Relaxed structures: SrAg3

The crystal structure of SrAg3 was changed from R-3m to P63/mmc, Pmmn or Pnma. The composition was held, and the atoms and the lattice relaxed within each structure's symmetry.

SrAg3 (R-3m), relaxed in SOGGA (VASP):
{"group": "R-3m", "cell": {"a": 4.649, "c": 15.344}, "sites": [["Ag", "3b", 0, 0, 0.5], ["Ag", "6c", 0, 0, 0.2031], ["Sr", "3a", 0, 0, 0]]}

SrAg3 (R-3m), relaxed in r2SCAN+SOC (our DFT code):
{"group": "R-3m", "cell": {"a": 4.709, "c": 15.641}, "sites": [["Ag", "3b", 0, 0, 0.5], ["Ag", "6c", 0, 0, 0.2038], ["Sr", "3a", 0, 0, 0]]}

SrAg3 (R-3m), relaxed in LDA (SIESTA):
{"group": "R-3m", "cell": {"a": 4.596, "c": 15.026}, "sites": [["Ag", "3b", 0, 0, 0.5], ["Ag", "6c", 0, 0, 0.2053], ["Sr", "3a", 0, 0, 0]]}

SrAg3 (P63/mmc), relaxed in PBEsol (our DFT code):
{"group": "P6_3/mmc", "cell": {"a": 4.672, "c": 9.987}, "sites": [["Ag", "2a", 0, 0, 0], ["Ag", "4f", "1/3", "2/3", 0.5645], ["Sr", "2c", "1/3", "2/3", 0.25]]}

SrAg3 (P63/mmc), relaxed in SOGGA (VASP):
{"group": "P6_3/mmc", "cell": {"a": 4.652, "c": 10.008}, "sites": [["Ag", "2a", 0, 0, 0], ["Ag", "4f", "1/3", "2/3", 0.5625], ["Sr", "2c", "1/3", "2/3", 0.25]]}

SrAg3 (P63/mmc), relaxed in r2SCAN+SOC (our DFT code):
{"group": "P6_3/mmc", "cell": {"a": 4.719, "c": 10.161}, "sites": [["Ag", "2a", 0, 0, 0], ["Ag", "4f", "1/3", "2/3", 0.5645], ["Sr", "2c", "1/3", "2/3", 0.25]]}

SrAg3 (P63/mmc), relaxed in HSE06 (our DFT code):
{"group": "P6_3/mmc", "cell": {"a": 4.781, "c": 10.264}, "sites": [["Ag", "2a", 0, 0, 0], ["Ag", "4f", "1/3", "2/3", 0.5641], ["Sr", "2c", "1/3", "2/3", 0.25]]}

SrAg3 (P63/mmc), relaxed in LDA (SIESTA):
{"group": "P6_3/mmc", "cell": {"a": 4.6, "c": 9.771}, "sites": [["Ag", "2a", 0, 0, 0], ["Ag", "4f", "1/3", "2/3", 0.5677], ["Sr", "2c", "1/3", "2/3", 0.25]]}

SrAg3 (Pmmn), relaxed in PBEsol (our DFT code):
{"group": "Pmmn", "origin": 2, "cell": {"a": 4.718, "b": 6.66, "c": 5.942}, "sites": [["Ag", "2b", 0.25, 0.75, 0.2853], ["Ag", "4e", 0.25, 0.0377, 0.6291], ["Sr", "2a", 0.25, 0.25, 0.1334]]}

SrAg3 (Pmmn), relaxed in SOGGA (VASP):
{"group": "Pmmn", "origin": 2, "cell": {"a": 4.703, "b": 6.611, "c": 5.942}, "sites": [["Ag", "2b", 0.25, 0.75, 0.2852], ["Ag", "4e", 0.25, 0.0375, 0.6279], ["Sr", "2a", 0.25, 0.25, 0.1324]]}

SrAg3 (Pmmn), relaxed in r2SCAN+SOC (our DFT code):
{"group": "Pmmn", "origin": 2, "cell": {"a": 4.756, "b": 6.768, "c": 6.045}, "sites": [["Ag", "2b", 0.25, 0.75, 0.2893], ["Ag", "4e", 0.25, 0.0389, 0.6281], ["Sr", "2a", 0.25, 0.25, 0.1318]]}

SrAg3 (Pmmn), relaxed in HSE06 (our DFT code):
{"group": "Pmmn", "origin": 2, "cell": {"a": 4.842, "b": 6.849, "c": 6.066}, "sites": [["Ag", "2b", 0.25, 0.75, 0.2898], ["Ag", "4e", 0.25, 0.0392, 0.6294], ["Sr", "2a", 0.25, 0.25, 0.1351]]}

SrAg3 (Pmmn), relaxed in LDA (SIESTA):
{"group": "Pmmn", "origin": 2, "cell": {"a": 4.642, "b": 6.508, "c": 5.835}, "sites": [["Ag", "2b", 0.25, 0.75, 0.2825], ["Ag", "4e", 0.25, 0.0345, 0.6321], ["Sr", "2a", 0.25, 0.25, 0.1347]]}

SrAg3 (Pnma), unstable to distortion according to a learned potential, relaxed in PBEsol (our DFT code):
{"group": "Pnma", "cell": {"a": 8.094, "b": 7.729, "c": 5.793}, "sites": [["Ag", "4c", 0.1234, 0.25, 0.6358], ["Ag", "8d", 0.1693, 0.5602, 0.4138], ["Sr", "4c", 0.0314, 0.75, 0.8798]]}

SrAg3 (Pnma), unstable to distortion according to a learned potential, relaxed in SOGGA (VASP):
{"group": "Pnma", "cell": {"a": 8.06, "b": 7.696, "c": 5.779}, "sites": [["Ag", "4c", 0.1238, 0.25, 0.6361], ["Ag", "8d", 0.1687, 0.5604, 0.414], ["Sr", "4c", 0.0308, 0.75, 0.8801]]}

SrAg3 (Pnma), unstable to distortion according to a learned potential, relaxed in r2SCAN+SOC (our DFT code):
{"group": "Pnma", "cell": {"a": 8.216, "b": 7.775, "c": 5.887}, "sites": [["Ag", "4c", 0.1234, 0.25, 0.6374], ["Ag", "8d", 0.1693, 0.5603, 0.4131], ["Sr", "4c", 0.0332, 0.75, 0.8783]]}

SrAg3 (Pnma), unstable to distortion according to a learned potential, relaxed in HSE06 (our DFT code):
{"group": "Pnma", "cell": {"a": 8.299, "b": 7.906, "c": 5.938}, "sites": [["Ag", "4c", 0.1245, 0.25, 0.6362], ["Ag", "8d", 0.168, 0.5608, 0.4129], ["Sr", "4c", 0.0325, 0.75, 0.8792]]}

SrAg3 (Pnma), unstable to distortion according to a learned potential, relaxed in LDA (SIESTA):
{"group": "Pnma", "cell": {"a": 7.986, "b": 7.587, "c": 5.676}, "sites": [["Ag", "4c", 0.1192, 0.25, 0.6381], ["Ag", "8d", 0.1721, 0.5586, 0.4139], ["Sr", "4c", 0.0338, 0.75, 0.879]]}
